Computed properties of SrPt3Tl2 (P6/mmm)

This crystal was derived from SrPt3Al2 (P6/mmm) by replacing Al by Ga, then replacing Ga by Tl.

How was it computed?
Our DFT code relaxed the cell in r2SCAN, with our DFT code's soft PAW datasets, plane waves to 500 eV, Gaussian smearing of 0.1 eV. A copy was also relaxed with the hybrid HSE06 (our DFT code), PBEsol (our DFT code) and the hybrid HSEsol+SOC (our DFT code).

Computing times, on virtual CPUs of a shared AMD EPYC server
Method | k-points | One run
r2SCAN (our DFT code) | 7×7×9 | 36 s on 1 CPU
r2SCAN (VASP) | 7×7×9 | not given
PBEsol (our DFT code) | 7×7×9 | 29 s on 1 CPU
rSCAN (VASP) | 7×7×9 | not given
TM (VASP) | 7×7×9 | not given
HSE06 (our DFT code) | 6×6×7 | 32 s on 4 CPUs
HSEsol+SOC (our DFT code) | 6×6×7 | 66 s on 16 CPUs
One run is the wall time to compute the 6-atom cell from scratch, at fixed geometry with those k-points, plus any analysis of its bands, orbitals and charges, which differs between methods.

A machine-learned potential finds that this structure, once disturbed, distorts and gains at least 42 meV per atom. HSE06 tends to make a metal's bands too wide and its moments too large, so a GGA is often nearer to measurement. HSEsol+SOC tends to make a metal's bands too wide and its moments too large, so a GGA is often nearer to measurement. HSEsol is HSE06's screened hybrid on PBEsol in place of PBE. The density of states is a broadened average over interpolated bands, and can be 20% or more from the value at the Fermi level itself.

Where are the atoms?
The crystal is hexagonal (P6/mmm). Its primitive cell in extended XYZ format, in Å:
6
Lattice="5.8301 0 0 -2.9151 5.049 0 0 0 4.427" pbc="T T T"
Tl 0 3.366 0
Tl 2.915 1.683 0
Sr 0 0 0
Pt 2.915 0 2.213
Pt 1.458 2.525 2.213
Pt -1.458 2.525 2.213

What is known of its stability?
At 0 K, r2SCAN finds it unstable, with imaginary vibration at the zone centre (down to 56i cm⁻¹).

What does the calculation predict?
Property | r2SCAN | HSE06 | PBEsol | HSEsol+SOC
Formation energy (eV/atom) | −0.423 | −0.488 | −0.357 | n/a
Volume per atom (Å³) | 21.72 | 21.72 | 21.21 | 20.90
Bulk modulus (GPa) | n/a | 109 | 116 | n/a
Density of states at E_F (states/eV per atom) | 0.27 | 0.27 | 0.29 | 0.27
Shear modulus (GPa) | n/a | 46 | 47 | n/a
Debye temperature from elasticity (K) | n/a | 219 | 220 | n/a
Highest phonon at Γ (cm⁻¹) | 172 | 173 | 176 | 187

It has no band gap in r2SCAN. It has none in HSE06 or HSEsol+SOC either.